Relaxed structures: Sr3Ti2O7

In Sr3Ti2O7, one Ti atom in 4 was replaced by Fe or Ta. All runs used one cell of 24 atoms, in which the atoms and the lattice relaxed.

Fe substituting for Ti in Sr3Ti2O7 (I4/mmm), 1 in 4, spin-polarized, relaxed in PBEsol (VASP):
24
Lattice="5.4542 0 0 0 0 5.4541 -2.7271 -10.0666 0" pbc="T T T"
Sr 0 -10.021 0
O 2.727 -9.996 0
Fe 2.727 -8.117 0
Sr 0 -6.396 0
O 2.727 -6.233 0
O 0 -3.901 0
Sr 2.727 -3.737 0
Ti 0 -1.959 0
O -1.384 -8.134 1.342
O 1.384 -8.134 1.342
O 1.363 -1.927 1.36
O 4.091 -1.927 1.36
O 0 -10.062 2.727
Sr 2.727 -10.018 2.727
Ti 0 -8.1 2.727
Sr 2.727 -6.397 2.727
O 0 -6.158 2.727
O 2.727 -3.918 2.727
Sr 0 -3.715 2.727
Ti 2.727 -1.959 2.727
O -1.384 -8.134 4.112
O 1.384 -8.134 4.112
O 1.363 -1.927 4.094
O 4.091 -1.927 4.094

Ta substituting for Ti in Sr3Ti2O7 (I4/mmm), 1 in 4, spin-polarized, relaxed in PBEsol (VASP):
24
Lattice="5.5589 0 0 0 0 5.559 -2.7794 -10.1596 0" pbc="T T T"
O -2.779 -10.158 0
Ta 2.779 -8.192 0
Sr 0 -6.391 0
O 2.779 -6.174 0
O 0 -3.965 0
Sr 2.779 -3.701 0
Ti 0 -2.048 0
Sr 2.779 -0.098 0
O -1.385 -8.181 1.394
O 1.385 -8.181 1.394
O 1.387 -1.951 1.386
O 4.172 -1.951 1.386
O 0 -10.141 2.779
Ti 0 -8.179 2.779
Sr 2.779 -6.374 2.779
O 0 -6.203 2.779
O 2.779 -3.944 2.779
Sr 0 -3.729 2.779
Ti 2.779 -1.99 2.779
Sr 0 -0.103 2.779
O -1.385 -8.181 4.165
O 1.385 -8.181 4.165
O 1.387 -1.951 4.173
O 4.172 -1.951 4.173
